Crystal record: Au9AlSn2 (P4/mmm)

Au9AlSn2 was derived from Pt9AlSn2 (P4/mmm) by replacing Pt by Au.

Method
The geometry is from r2SCAN (VASP, 450 eV cutoff) under symmetry constraints. Values from PBEsol (VASP), the machine-learned potential MACE-MPA-0 and N12 (VASP) follow a separate relaxation.

Computing times, on virtual CPUs of a shared Intel Xeon server
Method | k-points | One run
r2SCAN (VASP) | 9×9×3 | not given
r2SCAN (GPAW) | 9×9×3 | 3 min on 8 CPUs
PBEsol (VASP) | 9×9×3 | not given
N12 (VASP) | 9×9×3 | not given
SCAN (VASP) | 9×9×3 | not given
MACE-MPA-0 | n/a | under 1 s on 1 CPU
One run is the wall time to compute the 12-atom cell from scratch, at fixed geometry with those k-points, plus any analysis of its bands, orbitals and charges, which differs between methods.

A machine-learned potential finds that this structure, once disturbed, distorts and gains at least 49 meV per atom. N12 is a nonseparable gradient functional of the Minnesota family, fitted to molecules and solids. The density of states is a broadened average over interpolated bands, and can be 20% or more from the value at the Fermi level itself.

Structure
The crystal is tetragonal (P4/mmm). Its primitive cell in fractional coordinates:
a, b, c = 4.169, 4.169, 12.661 Å; α, β, γ = 90°, 90°, 90°
Al 0.5 0.5 0
Sn 0.5 0.5 0.3312
Sn 0.5 0.5 0.6688
Au 0 0 0
Au 0 0.5 0.5
Au 0.5 0 0.5
Au 0 0 0.3227
Au 0 0 0.6773
Au 0 0.5 0.1516
Au 0 0.5 0.8484
Au 0.5 0 0.1516
Au 0.5 0 0.8484

Stability
At 0 K, MACE-MPA-0 finds almost no stiffness against one strain.

Properties
Formation energy (eV/atom): r2SCAN gives −0.035, PBEsol gives −0.096, MACE-MPA-0 gives −0.078, N12 gives −0.102
Volume per atom (Å³): r2SCAN gives 18.34, PBEsol gives 17.83, MACE-MPA-0 gives 18.87, N12 gives 18.11
Density of states within 0.4 eV of E_F (states/eV per atom): r2SCAN gives 0.32, PBEsol gives 0.34, N12 gives 0.33

It has no band gap in r2SCAN.